Relaxed structures: Ca2InGa3Al4

One point defect at a time was put into Ca2InGa3Al4: Ga vacancy (4-fold site); Al-on-Ga antisite (4-fold site). The perfect cell has 40 atoms. Its lattice was held, and the atoms relaxed.

Ca2InGa3Al4 (P-4m2), relaxed in r2SCAN:
{"group": "P-4m2", "cell": {"a": 4.384, "c": 10.958}, "sites": [["Al", "1c", 0.5, 0.5, 0.5], ["Al", "1d", 0, 0, 0.5], ["Al", "2g", 0, 0.5, 0.8576], ["Ca", "2g", 0, 0.5, 0.254], ["Ga", "1b", 0.5, 0.5, 0], ["Ga", "2g", 0, 0.5, 0.632], ["In", "1a", 0, 0, 0]]}

Ca2InGa3Al4 (P-4m2), relaxed in PBEsol:
{"group": "P-4m2", "cell": {"a": 4.358, "c": 10.93}, "sites": [["Al", "1c", 0.5, 0.5, 0.5], ["Al", "1d", 0, 0, 0.5], ["Al", "2g", 0, 0.5, 0.8573], ["Ca", "2g", 0, 0.5, 0.254], ["Ga", "1b", 0.5, 0.5, 0], ["Ga", "2g", 0, 0.5, 0.6322], ["In", "1a", 0, 0, 0]]}

Ca2InGa3Al4 (P-4m2), relaxed in r2SCAN+D3(BJ):
{"group": "P-4m2", "cell": {"a": 4.353, "c": 10.902}, "sites": [["Al", "1c", 0.5, 0.5, 0.5], ["Al", "1d", 0, 0, 0.5], ["Al", "2g", 0, 0.5, 0.8573], ["Ca", "2g", 0, 0.5, 0.2541], ["Ga", "1b", 0.5, 0.5, 0], ["Ga", "2g", 0, 0.5, 0.6321], ["In", "1a", 0, 0, 0]]}

A neutral Ga vacancy (4-fold site) in Ca2InGa3Al4 (P-4m2), 40-atom cell, relaxed in r2SCAN:
{"group": "I-4m2", "cell": {"a": 8.768, "c": 21.916}, "sites": [["Al", "2c", 0, 0.5, 0.25], ["Al", "2d", 0, 0.5, 0.75], ["Al", "4e", 0, 0, 0.2516], ["Al", "8h", 0.2497, 0.2503, 0.75], ["Al", "8i", 0, 0.2297, 0.0721], ["Al", "8i", 0, 0.2524, 0.5685], ["Ca", "8i", 0, 0.2546, 0.8711], ["Ca", "8i", 0, 0.2553, 0.3743], ["Ga", "2b", 0, 0, 0.5], ["Ga", "4f", 0, 0.5, 0.0054], ["Ga", "8i", 0, 0.2503, 0.1845], ["Ga", "8i", 0, 0.2506, 0.6824], ["In", "8g", 0.2413, 0.2413, 0]]}

A neutral Ga vacancy (4-fold site) in Ca2InGa3Al4 (P-4m2), 40-atom cell, relaxed in PBEsol:
{"group": "I-4m2", "cell": {"a": 8.716, "c": 21.859}, "sites": [["Al", "2c", 0, 0.5, 0.25], ["Al", "2d", 0, 0.5, 0.75], ["Al", "4e", 0, 0, 0.2509], ["Al", "8h", 0.2473, 0.2527, 0.25], ["Al", "8i", 0, 0.1816, 0.0694], ["Al", "8i", 0, 0.2566, 0.5688], ["Ca", "8i", 0, 0.2588, 0.3755], ["Ca", "8i", 0, 0.2627, 0.8668], ["Ga", "2b", 0, 0, 0.5], ["Ga", "4f", 0, 0.5, 0.0096], ["Ga", "8i", 0, 0.2486, 0.6827], ["Ga", "8i", 0, 0.2503, 0.1814], ["In", "8g", 0.2429, 0.2429, 0]]}

A neutral Ga vacancy (4-fold site) in Ca2InGa3Al4 (P-4m2), 40-atom cell, relaxed in r2SCAN+D3(BJ):
{"group": "I-4m2", "cell": {"a": 8.705, "c": 21.804}, "sites": [["Al", "2c", 0, 0.5, 0.25], ["Al", "2d", 0, 0.5, 0.75], ["Al", "4e", 0, 0, 0.2517], ["Al", "8h", 0.2499, 0.2501, 0.75], ["Al", "8i", 0, 0.2257, 0.0719], ["Al", "8i", 0, 0.2528, 0.5686], ["Ca", "8i", 0, 0.2552, 0.8708], ["Ca", "8i", 0, 0.2558, 0.3744], ["Ga", "2b", 0, 0, 0.5], ["Ga", "4f", 0, 0.5, 0.006], ["Ga", "8i", 0, 0.2502, 0.1843], ["Ga", "8i", 0, 0.2505, 0.6823], ["In", "8g", 0.2417, 0.2417, 0]]}

A neutral Al-on-Ga antisite (4-fold site) in Ca2InGa3Al4 (P-4m2), 40-atom cell, relaxed in r2SCAN:
{"group": "I-4m2", "cell": {"a": 8.768, "c": 21.916}, "sites": [["Al", "2a", 0, 0, 0], ["Al", "2c", 0, 0.5, 0.25], ["Al", "2d", 0, 0.5, 0.75], ["Al", "4e", 0, 0, 0.2508], ["Al", "8h", 0.2493, 0.2507, 0.75], ["Al", "8i", 0, 0.2501, 0.0726], ["Al", "8i", 0, 0.2508, 0.5704], ["Ca", "8i", 0, 0.2492, 0.3731], ["Ca", "8i", 0, 0.2493, 0.8723], ["Ga", "2b", 0, 0, 0.5], ["Ga", "4f", 0, 0.5, 0.0008], ["Ga", "8i", 0, 0.2499, 0.1849], ["Ga", "8i", 0, 0.2507, 0.6835], ["In", "8g", 0.2476, 0.2476, 0]]}

A neutral Al-on-Ga antisite (4-fold site) in Ca2InGa3Al4 (P-4m2), 40-atom cell, relaxed in PBEsol:
{"group": "I-4m2", "cell": {"a": 8.716, "c": 21.859}, "sites": [["Al", "2a", 0, 0, 0], ["Al", "2c", 0, 0.5, 0.25], ["Al", "2d", 0, 0.5, 0.75], ["Al", "4e", 0, 0, 0.2508], ["Al", "8h", 0.2492, 0.2508, 0.75], ["Al", "8i", 0, 0.2503, 0.0728], ["Al", "8i", 0, 0.2508, 0.5706], ["Ca", "8i", 0, 0.2491, 0.8724], ["Ca", "8i", 0, 0.2492, 0.3731], ["Ga", "2b", 0, 0, 0.5], ["Ga", "4f", 0, 0.5, 0.0009], ["Ga", "8i", 0, 0.2498, 0.1849], ["Ga", "8i", 0, 0.2507, 0.6833], ["In", "8g", 0.2476, 0.2476, 0]]}

A neutral Al-on-Ga antisite (4-fold site) in Ca2InGa3Al4 (P-4m2), 40-atom cell, relaxed in r2SCAN+D3(BJ):
{"group": "I-4m2", "cell": {"a": 8.705, "c": 21.804}, "sites": [["Al", "2a", 0, 0, 0], ["Al", "2c", 0, 0.5, 0.25], ["Al", "2d", 0, 0.5, 0.75], ["Al", "4e", 0, 0, 0.2508], ["Al", "8h", 0.2493, 0.2507, 0.75], ["Al", "8i", 0, 0.2502, 0.0728], ["Al", "8i", 0, 0.2508, 0.5706], ["Ca", "8i", 0, 0.2492, 0.3731], ["Ca", "8i", 0, 0.2493, 0.8723], ["Ga", "2b", 0, 0, 0.5], ["Ga", "4f", 0, 0.5, 0.0008], ["Ga", "8i", 0, 0.2499, 0.1849], ["Ga", "8i", 0, 0.2507, 0.6834], ["In", "8g", 0.2476, 0.2476, 0]]}
